Relaxed structures: Pt10SiGe

In Pt10SiGe, every Si atom was replaced by Sn or Pb. Each began in the structure of Pt10SiGe, and the atoms and the lattice relaxed within its symmetry.

Pt10SiGe (P-1), relaxed in PBEsol:
{"group": "P-1", "cell": {"a": 4.818, "b": 5.515, "c": 7.109, "alpha": 102.19, "beta": 96.2, "gamma": 100.04}, "sites": [["Ge", "1e", 0.5, 0.5, 0], ["Pt", "2i", 0.1121, 0.7538, 0.0533], ["Pt", "2i", 0.2055, 0.4753, 0.6834], ["Pt", "2i", 0.2361, 0.2404, 0.2768], ["Pt", "2i", 0.3186, 0.028, 0.81], ["Pt", "2i", 0.3512, 0.7552, 0.4247], ["Si", "1b", 0, 0, 0.5]]}

Pt10SiGe (P-1), relaxed in HSE06:
{"group": "P-1", "cell": {"a": 4.839, "b": 5.502, "c": 7.142, "alpha": 101.93, "beta": 96.95, "gamma": 99.38}, "sites": [["Ge", "1e", 0.5, 0.5, 0], ["Pt", "2i", 0.1086, 0.7529, 0.0507], ["Pt", "2i", 0.2138, 0.4798, 0.6858], ["Pt", "2i", 0.2321, 0.2362, 0.2832], ["Pt", "2i", 0.321, 0.0319, 0.8115], ["Pt", "2i", 0.3439, 0.7568, 0.422], ["Si", "1b", 0, 0, 0.5]]}

Pt10SiGe (P-1), relaxed in HSE12:
{"group": "P-1", "cell": {"a": 4.85, "b": 5.525, "c": 7.219, "alpha": 104.12, "beta": 98.79, "gamma": 98.52}, "sites": [["Ge", "1e", 0.5, 0.5, 0], ["Pt", "2i", 0.1049, 0.7509, 0.029], ["Pt", "2i", 0.2281, 0.4928, 0.6783], ["Pt", "2i", 0.2358, 0.2263, 0.2963], ["Pt", "2i", 0.3153, 0.0431, 0.8101], ["Pt", "2i", 0.3276, 0.755, 0.4049], ["Si", "1b", 0, 0, 0.5]]}

Pt10PbGe (P-1), relaxed in PBEsol:
{"group": "P-1", "cell": {"a": 4.777, "b": 5.333, "c": 7.733, "alpha": 94.28, "beta": 101.0, "gamma": 100.19}, "sites": [["Ge", "1e", 0.5, 0.5, 0], ["Pb", "1b", 0, 0, 0.5], ["Pt", "2i", 0.1224, 0.7382, 0.0834], ["Pt", "2i", 0.167, 0.5172, 0.6887], ["Pt", "2i", 0.2653, 0.2395, 0.2282], ["Pt", "2i", 0.3112, 0.0333, 0.8417], ["Pt", "2i", 0.4174, 0.7234, 0.4233]]}

Pt10PbGe (P-1), relaxed in HSE06:
{"group": "P-1", "cell": {"a": 4.799, "b": 5.353, "c": 7.708, "alpha": 94.8, "beta": 100.64, "gamma": 100.04}, "sites": [["Ge", "1e", 0.5, 0.5, 0], ["Pb", "1b", 0, 0, 0.5], ["Pt", "2i", 0.1225, 0.7378, 0.0814], ["Pt", "2i", 0.1684, 0.5144, 0.6891], ["Pt", "2i", 0.2651, 0.2404, 0.2288], ["Pt", "2i", 0.3112, 0.0338, 0.8409], ["Pt", "2i", 0.4167, 0.7276, 0.4235]]}

Pt10PbGe (P-1), relaxed in HSE12:
{"group": "P-1", "cell": {"a": 4.808, "b": 5.323, "c": 7.695, "alpha": 94.62, "beta": 100.81, "gamma": 99.8}, "sites": [["Ge", "1e", 0.5, 0.5, 0], ["Pb", "1b", 0, 0, 0.5], ["Pt", "2i", 0.1225, 0.7373, 0.081], ["Pt", "2i", 0.1687, 0.5139, 0.689], ["Pt", "2i", 0.2652, 0.2403, 0.2289], ["Pt", "2i", 0.3116, 0.0352, 0.8408], ["Pt", "2i", 0.4168, 0.7293, 0.4236]]}
